Relaxed structures: Cu2NCl

In Cu2NCl, every Cu atom was replaced by Fe, Co or Ni. Each began in the structure of Cu2NCl, and the atoms and the lattice relaxed within its symmetry.

Cu2NCl (C2), unstable to distortion according to a learned potential, relaxed in PBEsol (VASP):
{"group": "C2", "cell": {"a": 4.355, "b": 4.356, "c": 5.975, "beta": 90.35}, "sites": [["Cl", "2a", 0, 0.498, 0], ["Cu", "4c", 0.2499, 0.7502, 0.3149], ["N", "2b", 0, 0.5016, 0.5]]}

Ni2NCl (C2), held on the lattice of Cu2NCl, spin-polarized, relaxed in PBEsol (VASP):
{"group": "C2", "cell": {"a": 4.356, "b": 4.357, "c": 5.974, "beta": 90.41}, "sites": [["Cl", "2a", 0, 0.501, 0], ["N", "2b", 0, 0.4999, 0.5], ["Ni", "4c", 0.2489, 0.7495, 0.3347]]}
